Orthorhombic Ca3YLu2Ir6 from first principles

Ca3YLu2Ir6 was built from CaYRh2 (P4/mmm) by replacing 66.7% of the Y by Lu in an ordered pattern, then replacing Rh by Ir.

r2SCAN: meta-GGA DFT, gave the structure
HSE06: hybrid DFT, relaxed for itself
PBEsol: plane-wave DFT, relaxed for itself

Computing times, on virtual CPUs of a shared AMD EPYC server
Method | k-points | One run
r2SCAN | 6×4×6 | 2.4 min on 1 CPU
PBEsol | 6×4×6 | 82 s on 1 CPU
r2SCAN+rVV10 | 6×4×6 | 83 s on 1 CPU
HSE06 | 6×4×6 | 1.7 min on 8 CPUs
HSE12 | 6×4×6 | 2.9 min on 8 CPUs
One run is the wall time to compute the 12-atom cell from scratch, at fixed geometry with those k-points, plus any analysis of its bands, orbitals and charges, which differs between methods.

HSE06 tends to make a metal's bands too wide and its moments too large, so a GGA is often nearer to measurement. The density of states is a broadened average over interpolated bands, and can be 20% or more from the value at the Fermi level itself.

The crystal is orthorhombic (Cmmm). Its primitive cell in POSCAR format:
Ca3YLu2Ir6
1.0
-3.377 -3.377 0
0 0 -6.7466
6.7588 -3.3818 0
Ca Lu Y Ir
3 2 1 6
Direct
0.0001 0 0.0002
0.3333 0 0.6665
0.6667 0 0.3333
0.9996 0.5 0.9992
0.3337 0.5 0.6674
0.6667 0.5 0.3333
0.4982 0.7341 0.9965
0.8351 0.7341 0.6702
0.1667 0.7357 0.3333
0.4982 0.2659 0.9965
0.8351 0.2659 0.6702
0.1667 0.2643 0.3333

Property | Method and value
Formation energy (eV/atom) | r2SCAN gives −0.586, HSE06 gives −0.567, PBEsol gives −0.454
Volume per atom (Å³) | r2SCAN gives 19.25, HSE06 gives 19.28, PBEsol gives 18.76
Bulk modulus (GPa) | HSE06 gives 112, PBEsol gives 116
Density of states within 0.4 eV of E_F (states/eV per atom) | r2SCAN gives 0.38, HSE06 gives 0.31, PBEsol gives 0.41
Shear modulus (GPa) | HSE06 gives 56, PBEsol gives 51
Debye temperature from elasticity (K) | HSE06 gives 264, PBEsol gives 251

It has no band gap in r2SCAN. It has none in HSE06 or HSE12 either.

At 0 K, r2SCAN finds no imaginary vibration at the zone centre.